Relaxed structures: TaNb6Ru7

Films of TaNb6Ru7 were cut with (100) or (110) faces. Each has the bulk's composition, and bare surfaces. Indices refer to the conventional cell of the ordered crystal (C2/m). The in-plane lattice was held at the bulk's, and all atoms relaxed.

TaNb6Ru7 (C2/m), relaxed in PBEsol:
{"group": "C2/m", "cell": {"a": 18.446, "b": 4.354, "c": 5.427, "beta": 94.49}, "sites": [["Nb", "4i", 0.0721, 0.5, 0.183], ["Nb", "4i", 0.1537, 0, 0.8594], ["Nb", "4i", 0.2202, 0.5, 0.6001], ["Ru", "2a", 0, 0, 0], ["Ru", "4i", 0.0683, 0.5, 0.6855], ["Ru", "4i", 0.1317, 0, 0.3673], ["Ru", "4i", 0.2043, 0.5, 0.101], ["Ta", "2c", 0, 0, 0.5]]}

The (100) surface of TaNb6Ru7 (C2/m), 9.2 Å film, relaxed in r2SCAN:
14
Lattice="4.3874 0 0 0 5.4565 0 0 0 21.0987" pbc="T T F"
Nb 0 3.572 6.747
Ru 0 0.909 6.852
Nb 2.194 5.397 7.806
Ru 2.194 2.763 7.997
Nb 0 1.594 9.164
Ru 0 4.356 9.281
Ru 2.194 0.725 10.549
Ta 2.194 3.454 10.549
Ru 0 2.552 11.817
Nb 0 5.313 11.935
Ru 2.194 4.144 13.102
Nb 2.194 1.51 13.293
Ru 0 0.541 14.246
Nb 0 3.335 14.352

The (100) surface of TaNb6Ru7 (C2/m), 9.2 Å film, relaxed in PBEsol:
14
Lattice="4.3543 0 0 0 5.4273 0 0 0 21.0987" pbc="T T F"
Ru 0 0.981 6.842
Nb 0 3.624 6.787
Nb 2.177 5.404 7.834
Ru 2.177 2.756 7.998
Nb 0 1.589 9.169
Ru 0 4.335 9.289
Ru 2.177 0.721 10.549
Ta 2.177 3.435 10.549
Ru 0 2.536 11.809
Nb 0 5.281 11.929
Ru 2.177 4.114 13.101
Nb 2.177 1.466 13.264
Ru 0 0.461 14.257
Nb 0 3.246 14.311

The (110) surface of TaNb6Ru7 (C2/m), 8.5 Å film, relaxed in r2SCAN:
28
Lattice="5.4565 -0.0066 0 -0.7369 9.512 0 0 0 20.8962" pbc="T T F"
Nb 3.714 8.554 6.603
Ru 1.102 8.463 6.802
Nb 1.696 5.918 7.056
Ru 4.384 6.237 7.259
Nb 4.668 3.613 7.603
Ru 1.869 3.442 7.896
Ta 2.691 1.032 8.145
Ru -0.075 0.977 8.256
Nb 0.227 7.788 9.017
Ru 2.936 8.164 8.969
Ru 0.191 5.15 9.544
Nb 2.921 5.464 9.469
Nb 0.937 2.732 10.165
Ru 3.661 2.729 10.162
Ru 1.791 0.294 10.735
Nb 4.516 0.291 10.731
Nb 1.795 7.072 11.428
Ru 4.525 7.385 11.352
Ru 1.78 4.371 11.927
Nb 4.489 4.747 11.879
Ru 0.072 2.052 12.64
Ta 2.762 1.992 12.751
Ru 2.847 9.093 13
Nb 0.048 8.922 13.293
Ru 0.332 6.298 13.637
Nb 3.02 6.618 13.841
Ru 3.614 4.072 14.094
Nb 1.002 3.981 14.293

The (110) surface of TaNb6Ru7 (C2/m), 8.5 Å film, relaxed in PBEsol:
28
Lattice="5.4273 -0.0001 0 -0.7216 9.4492 0 0 0 20.8962" pbc="T T F"
Nb 3.704 8.505 6.626
Ru 1.097 8.421 6.823
Nb 1.684 5.878 7.095
Ru 4.376 6.2 7.284
Nb 4.624 3.609 7.634
Ru 1.841 3.429 7.904
Ta 2.677 1.032 8.161
Ru 5.352 0.972 8.267
Nb 0.235 7.753 9.029
Ru 2.929 8.107 8.979
Nb 2.925 5.429 9.488
Ru 0.215 5.137 9.551
Nb 0.923 2.712 10.168
Ru 3.636 2.719 10.159
Ru 1.791 0.291 10.738
Nb 4.504 0.298 10.728
Ru 4.491 7.322 11.345
Nb 1.781 7.03 11.408
Ru 1.776 4.352 11.917
Nb 4.471 4.707 11.867
Ru 0.075 2.038 12.629
Ta 2.751 1.978 12.735
Ru 2.864 9.03 12.993
Nb 0.082 8.85 13.263
Ru 0.33 6.259 13.613
Nb 3.022 6.581 13.801
Ru 3.609 4.039 14.073
Nb 1.002 3.954 14.271
